Relaxed structures: Cd4S3Se

The amount of P in Cd4S3Se was varied, by putting it in place of one Se atom in cells of 72 and 32 atoms. In each cell the atoms and the lattice relaxed.

P substituting for Se in Cd4S3Se (P3m1), 11.1% P, relaxed in r2SCAN:
{"group": "R3m", "cell": {"a": 12.584, "c": 41.172}, "sites": [["Cd", "3a", 0, 0, 0.0805], ["Cd", "3a", 0, 0, 0.2509], ["Cd", "3a", 0, 0, 0.4138], ["Cd", "3a", 0, 0, 0.5842], ["Cd", "3a", 0, 0, 0.7508], ["Cd", "3a", 0, 0, 0.9178], ["Cd", "9b", 0.2097, 0.1048, 0.8359], ["Cd", "9b", 0.2217, 0.4435, 0.8358], ["Cd", "9b", 0.2218, 0.1109, 0.6658], ["Cd", "9b", 0.2221, 0.4441, 0.666], ["Cd", "9b", 0.2221, 0.1111, 0.5031], ["Cd", "9b", 0.2222, 0.4444, 0.9993], ["Cd", "18c", 0.0002, 0.3329, 0.9176], ["Cd", "18c", 0.0017, 0.3341, 0.4141], ["P", "3a", 0, 0, 0.8116], ["S", "3a", 0, 0, 0.3129], ["S", "3a", 0, 0, 0.6459], ["S", "3a", 0, 0, 0.9798], ["S", "9b", 0.2208, 0.1104, 0.7276], ["S", "9b", 0.222, 0.444, 0.728], ["S", "9b", 0.222, 0.444, 0.0613], ["S", "9b", 0.2221, 0.4441, 0.2313], ["S", "9b", 0.2221, 0.111, 0.231], ["S", "9b", 0.2222, 0.4444, 0.5646], ["S", "18c", 0.0001, 0.3334, 0.9795], ["Se", "3a", 0, 0, 0.1453], ["Se", "3a", 0, 0, 0.4786], ["Se", "18c", 0.0022, 0.3338, 0.4789]]}

P substituting for Se in Cd4S3Se (P3m1), 11.1% P, relaxed in PBEsol:
{"group": "R3m", "cell": {"a": 12.463, "c": 40.832}, "sites": [["Cd", "3a", 0, 0, 0.0841], ["Cd", "3a", 0, 0, 0.2512], ["Cd", "3a", 0, 0, 0.4138], ["Cd", "3a", 0, 0, 0.5842], ["Cd", "3a", 0, 0, 0.7471], ["Cd", "3a", 0, 0, 0.9176], ["Cd", "9b", 0.2095, 0.1047, 0.1693], ["Cd", "9b", 0.2217, 0.4433, 0.1692], ["Cd", "9b", 0.2219, 0.111, 0.9992], ["Cd", "9b", 0.2221, 0.4441, 0.9993], ["Cd", "9b", 0.2222, 0.4444, 0.3327], ["Cd", "9b", 0.2222, 0.4444, 0.5032], ["Cd", "18c", 0.0003, 0.3329, 0.2509], ["Cd", "18c", 0.0017, 0.3341, 0.7474], ["P", "3a", 0, 0, 0.1449], ["S", "3a", 0, 0, 0.3132], ["S", "3a", 0, 0, 0.6462], ["S", "3a", 0, 0, 0.9793], ["S", "9b", 0.2206, 0.1103, 0.0609], ["S", "9b", 0.222, 0.444, 0.0613], ["S", "9b", 0.222, 0.444, 0.3946], ["S", "9b", 0.2221, 0.4441, 0.5647], ["S", "9b", 0.2221, 0.111, 0.5643], ["S", "9b", 0.2222, 0.4444, 0.8979], ["S", "18c", 0.0002, 0.3334, 0.3128], ["Se", "3a", 0, 0, 0.4785], ["Se", "3a", 0, 0, 0.8119], ["Se", "18c", 0.0024, 0.3338, 0.8122]]}

P substituting for Se in Cd4S3Se (P3m1), 25% P, spin-polarized, relaxed in r2SCAN:
{"group": "P3m1", "cell": {"a": 8.357, "c": 13.768}, "sites": [["Cd", "1a", 0, 0, 0.0008], ["Cd", "1a", 0, 0, 0.4941], ["Cd", "1c", "2/3", "1/3", 0.2462], ["Cd", "1c", "2/3", "1/3", 0.7488], ["Cd", "3d", 0, 0.5, 0.002], ["Cd", "3d", 0.1662, 0.3323, 0.247], ["Cd", "3d", 0.1677, 0.3354, 0.7579], ["Cd", "3d", 0.5079, 0.0157, 0.4912], ["P", "1c", "2/3", "1/3", 0.566], ["S", "1a", 0, 0, 0.3089], ["S", "1a", 0, 0, 0.8155], ["S", "1c", "2/3", "1/3", 0.0617], ["S", "3d", 0.0003, 0.5001, 0.3067], ["S", "3d", 0.1664, 0.3328, 0.062], ["S", "3d", 0.5009, 0.0017, 0.8171], ["Se", "3d", 0.1688, 0.3375, 0.5635]]}

P substituting for Se in Cd4S3Se (P3m1), 25% P, spin-polarized, relaxed in PBEsol:
{"group": "P3m1", "cell": {"a": 8.276, "c": 13.648}, "sites": [["Cd", "1a", 0, 0, 0.0006], ["Cd", "1a", 0, 0, 0.4944], ["Cd", "1c", "2/3", "1/3", 0.2461], ["Cd", "1c", "2/3", "1/3", 0.7488], ["Cd", "3d", 0.0001, 0.5001, 0.0019], ["Cd", "3d", 0.1661, 0.3321, 0.2471], ["Cd", "3d", 0.1678, 0.3355, 0.7578], ["Cd", "3d", 0.5084, 0.0168, 0.491], ["P", "1c", "2/3", "1/3", 0.5662], ["S", "1a", 0, 0, 0.3092], ["S", "1a", 0, 0, 0.8154], ["S", "1c", "2/3", "1/3", 0.0617], ["S", "3d", 0.0003, 0.5002, 0.3067], ["S", "3d", 0.1663, 0.3327, 0.0621], ["S", "3d", 0.501, 0.002, 0.8172], ["Se", "3d", 0.1691, 0.3383, 0.5635]]}
